Relaxed structures: BaAgO2

In BaAgO2, every O atom was replaced by C or N. Each began in the structure of BaAgO2, and the atoms and the lattice relaxed within its symmetry.

BaAgO2 (P4/mmm), relaxed in PBEsol+D3(BJ) (VASP):
{"group": "P4/mmm", "cell": {"a": 4.207, "c": 3.561}, "sites": [["Ag", "1a", 0, 0, 0], ["Ba", "1d", 0.5, 0.5, 0.5], ["O", "2f", 0, 0.5, 0]]}

BaAgO2 (P4/mmm), relaxed in OFR2 (VASP):
{"group": "P4/mmm", "cell": {"a": 4.245, "c": 3.626}, "sites": [["Ag", "1a", 0, 0, 0], ["Ba", "1d", 0.5, 0.5, 0.5], ["O", "2f", 0, 0.5, 0]]}

BaAgO2 (P4/mmm), relaxed in WC (SIESTA):
{"group": "P4/mmm", "cell": {"a": 4.268, "c": 3.626}, "sites": [["Ag", "1a", 0, 0, 0], ["Ba", "1d", 0.5, 0.5, 0.5], ["O", "2f", 0, 0.5, 0]]}

BaAgC2 (P4/mmm), unstable to distortion according to a learned potential, relaxed in PBEsol (our DFT code):
{"group": "P4/mmm", "cell": {"a": 4.107, "c": 4.387}, "sites": [["Ag", "1a", 0, 0, 0], ["Ba", "1d", 0.5, 0.5, 0.5], ["C", "2f", 0, 0.5, 0]]}

BaAgC2 (P4/mmm), unstable to distortion according to a learned potential, relaxed in PBEsol+D3(BJ) (VASP):
{"group": "P4/mmm", "cell": {"a": 4.079, "c": 4.299}, "sites": [["Ag", "1a", 0, 0, 0], ["Ba", "1d", 0.5, 0.5, 0.5], ["C", "2f", 0, 0.5, 0]]}

BaAgC2 (P4/mmm), unstable to distortion according to a learned potential, relaxed in OFR2 (VASP):
{"group": "P4/mmm", "cell": {"a": 4.14, "c": 4.384}, "sites": [["Ag", "1a", 0, 0, 0], ["Ba", "1d", 0.5, 0.5, 0.5], ["C", "2f", 0, 0.5, 0]]}

BaAgC2 (P4/mmm), unstable to distortion according to a learned potential, relaxed in WC (SIESTA):
{"group": "P4/mmm", "cell": {"a": 4.169, "c": 4.363}, "sites": [["Ag", "1a", 0, 0, 0], ["Ba", "1d", 0.5, 0.5, 0.5], ["C", "2f", 0, 0.5, 0]]}

BaAgN2 (P4/mmm), relaxed in PBEsol (our DFT code):
{"group": "P4/mmm", "cell": {"a": 4.14, "c": 3.906}, "sites": [["Ag", "1a", 0, 0, 0], ["Ba", "1d", 0.5, 0.5, 0.5], ["N", "2f", 0, 0.5, 0]]}

BaAgN2 (P4/mmm), relaxed in PBEsol+D3(BJ) (VASP):
{"group": "P4/mmm", "cell": {"a": 4.115, "c": 3.802}, "sites": [["Ag", "1a", 0, 0, 0], ["Ba", "1d", 0.5, 0.5, 0.5], ["N", "2f", 0, 0.5, 0]]}

BaAgN2 (P4/mmm), relaxed in OFR2 (VASP):
{"group": "P4/mmm", "cell": {"a": 4.166, "c": 3.911}, "sites": [["Ag", "1a", 0, 0, 0], ["Ba", "1d", 0.5, 0.5, 0.5], ["N", "2f", 0, 0.5, 0]]}

BaAgN2 (P4/mmm), relaxed in WC (SIESTA):
{"group": "P4/mmm", "cell": {"a": 4.204, "c": 3.894}, "sites": [["Ag", "1a", 0, 0, 0], ["Ba", "1d", 0.5, 0.5, 0.5], ["N", "2f", 0, 0.5, 0]]}

BaAgN2 (P4/mmm), held on the lattice of BaAgO2, relaxed in r2SCAN (our DFT code):
{"group": "P4/mmm", "cell": {"a": 4.273, "c": 3.666}, "sites": [["Ag", "1a", 0, 0, 0], ["Ba", "1d", 0.5, 0.5, 0.5], ["N", "2f", 0, 0.5, 0]]}

BaAgN2 (P4/mmm), held on the lattice of BaAgO2, relaxed in PBEsol (our DFT code):
{"group": "P4/mmm", "cell": {"a": 4.234, "c": 3.629}, "sites": [["Ag", "1a", 0, 0, 0], ["Ba", "1d", 0.5, 0.5, 0.5], ["N", "2f", 0, 0.5, 0]]}

BaAgN2 (P4/mmm), held on the lattice of BaAgO2, relaxed in PBEsol+D3(BJ) (VASP):
{"group": "P4/mmm", "cell": {"a": 4.207, "c": 3.561}, "sites": [["Ag", "1a", 0, 0, 0], ["Ba", "1d", 0.5, 0.5, 0.5], ["N", "2f", 0, 0.5, 0]]}

BaAgN2 (P4/mmm), held on the lattice of BaAgO2, relaxed in OFR2 (VASP):
{"group": "P4/mmm", "cell": {"a": 4.245, "c": 3.626}, "sites": [["Ag", "1a", 0, 0, 0], ["Ba", "1d", 0.5, 0.5, 0.5], ["N", "2f", 0, 0.5, 0]]}

BaAgN2 (P4/mmm), held on the lattice of BaAgO2, relaxed in WC (SIESTA):
{"group": "P4/mmm", "cell": {"a": 4.268, "c": 3.626}, "sites": [["Ag", "1a", 0, 0, 0], ["Ba", "1d", 0.5, 0.5, 0.5], ["N", "2f", 0, 0.5, 0]]}
